Relaxed structures: ZrWMo2N4

A uniaxial stress strained ZrWMo2N4 along [010]. Positive strain is tensile. Indices refer to the conventional cell of the ordered crystal (P2/m). The atoms and the rest of the lattice relaxed, so that the only stress is the imposed one.

ZrWMo2N4 (P2/m), -1.5% uniaxial strain along [010], relaxed in r2SCAN (VASP):
{"group": "P2/m", "cell": {"a": 5.027, "b": 2.881, "c": 5.789, "beta": 90.1}, "sites": [["Mo", "1c", 0, 0, 0.5], ["Mo", "1e", 0.5, 0.5, 0], ["N", "2m", 0.3258, 0, 0.2402], ["N", "2n", 0.1594, 0.5, 0.7577], ["W", "1a", 0, 0, 0], ["Zr", "1h", 0.5, 0.5, 0.5]]}

ZrWMo2N4 (P2/m), -1.5% uniaxial strain along [010], relaxed in PBEsol (Quantum ESPRESSO):
{"group": "P2/m", "cell": {"a": 5.001, "b": 2.851, "c": 5.754, "beta": 90.02}, "sites": [["Mo", "1c", 0, 0, 0.5], ["Mo", "1e", 0.5, 0.5, 0], ["N", "2m", 0.3242, 0, 0.76], ["N", "2n", 0.1599, 0.5, 0.243], ["W", "1a", 0, 0, 0], ["Zr", "1h", 0.5, 0.5, 0.5]]}

ZrWMo2N4 (P2/m), +1.5% uniaxial strain along [010], relaxed in r2SCAN (VASP):
{"group": "P2/m", "cell": {"a": 4.972, "b": 2.969, "c": 5.76, "beta": 90.19}, "sites": [["Mo", "1c", 0, 0, 0.5], ["Mo", "1e", 0.5, 0.5, 0], ["N", "2m", 0.3312, 0, 0.2402], ["N", "2n", 0.1541, 0.5, 0.7584], ["W", "1a", 0, 0, 0], ["Zr", "1h", 0.5, 0.5, 0.5]]}

ZrWMo2N4 (P2/m), +1.5% uniaxial strain along [010], relaxed in PBEsol (Quantum ESPRESSO):
{"group": "P2/m", "cell": {"a": 4.945, "b": 2.937, "c": 5.727, "beta": 90.06}, "sites": [["Mo", "1c", 0, 0, 0.5], ["Mo", "1e", 0.5, 0.5, 0], ["N", "2m", 0.3295, 0, 0.2402], ["N", "2n", 0.1546, 0.5, 0.7576], ["W", "1a", 0, 0, 0], ["Zr", "1h", 0.5, 0.5, 0.5]]}

ZrWMo2N4 (P2/m), +3% uniaxial strain along [010], relaxed in r2SCAN (VASP):
{"group": "P2/m", "cell": {"a": 4.947, "b": 3.013, "c": 5.743, "beta": 90.21}, "sites": [["Mo", "1c", 0, 0, 0.5], ["Mo", "1e", 0.5, 0.5, 0], ["N", "2m", 0.3335, 0, 0.2402], ["N", "2n", 0.1517, 0.5, 0.7587], ["W", "1a", 0, 0, 0], ["Zr", "1h", 0.5, 0.5, 0.5]]}

ZrWMo2N4 (P2/m), +3% uniaxial strain along [010], relaxed in PBEsol (Quantum ESPRESSO):
{"group": "P2/m", "cell": {"a": 4.918, "b": 2.981, "c": 5.712, "beta": 90.1}, "sites": [["Mo", "1c", 0, 0, 0.5], ["Mo", "1e", 0.5, 0.5, 0], ["N", "2m", 0.332, 0, 0.2402], ["N", "2n", 0.1521, 0.5, 0.7579], ["W", "1a", 0, 0, 0], ["Zr", "1h", 0.5, 0.5, 0.5]]}

ZrWMo2N4 (P2/m), +3% uniaxial strain along [010], other dimensions held, relaxed in r2SCAN (VASP):
{"group": "P2/m", "cell": {"a": 4.999, "b": 3.013, "c": 5.775, "beta": 90.14}, "sites": [["Mo", "1c", 0, 0, 0.5], ["Mo", "1e", 0.5, 0.5, 0], ["N", "2m", 0.3318, 0, 0.24], ["N", "2n", 0.153, 0.5, 0.7591], ["W", "1a", 0, 0, 0], ["Zr", "1h", 0.5, 0.5, 0.5]]}

ZrWMo2N4 (P2/m), +3% uniaxial strain along [010], other dimensions held, relaxed in PBEsol (Quantum ESPRESSO):
{"group": "P2/m", "cell": {"a": 4.973, "b": 2.981, "c": 5.741, "beta": 90.02}, "sites": [["Mo", "1c", 0, 0, 0.5], ["Mo", "1e", 0.5, 0.5, 0], ["N", "2m", 0.3301, 0, 0.24], ["N", "2n", 0.1535, 0.5, 0.7582], ["W", "1a", 0, 0, 0], ["Zr", "1h", 0.5, 0.5, 0.5]]}
